Crystal record: Ta6AlSnC4 (P-6m2)

This crystal was built from Ta6AlSiC4 (P-6m2; itself made from Ti3AlC2 by substitution) by replacing Si by Sn.

Structure relaxed by r2SCAN in our DFT code. Relaxed separately: the machine-learned potential PET-OMAD-S.

Computing times, on virtual CPUs of a shared Intel Xeon (Granite Rapids) server
Method | k-points | One run
r2SCAN (our DFT code) | 12×12×2 | 2.8 min on 1 CPU
r2SCAN (VASP) | 12×12×2 | not given
LAK (VASP) | 12×12×2 | not given
PET-OMAD-S | n/a | 1.4 s on 1 CPU
One run is the wall time to compute the 12-atom cell from scratch, at fixed geometry with those k-points, plus any analysis of its bands, orbitals and charges, which differs between methods.

The density of states is a broadened average over interpolated bands, and can be 20% or more from the value at the Fermi level itself. The formation energy's elemental references include diamond-cubic C.

The crystal is hexagonal (P-6m2). Its primitive cell in extended XYZ format, in Å:
12
Lattice="3.1235 0 0 -1.5618 2.705 0 0 0 19.3349" pbc="T T T"
C 0 1.803 3.606
C 1.562 0.902 13.12
C 0 1.803 15.728
C 1.562 0.902 6.215
Al 0 0 9.667
Sn 0 0 0
Ta 1.562 0.902 2.378
Ta 0 1.803 11.88
Ta 0 1.803 7.455
Ta 1.562 0.902 16.956
Ta 0 0 4.913
Ta 0 0 14.422

Method | Formation energy (eV/atom) | Volume per atom (Å³) | Bulk modulus (GPa) | Density of states within 0.4 eV of E_F (states/eV per atom)
r2SCAN | −0.590 | 13.61 | n/a | 0.32
PET-OMAD-S | −0.569 | 13.45 | 206 | n/a

It has no band gap in r2SCAN, and the states at the Fermi level are mainly Ta d.

At 0 K, PET-OMAD-S finds no imaginary vibration in a supercell of 48 atoms.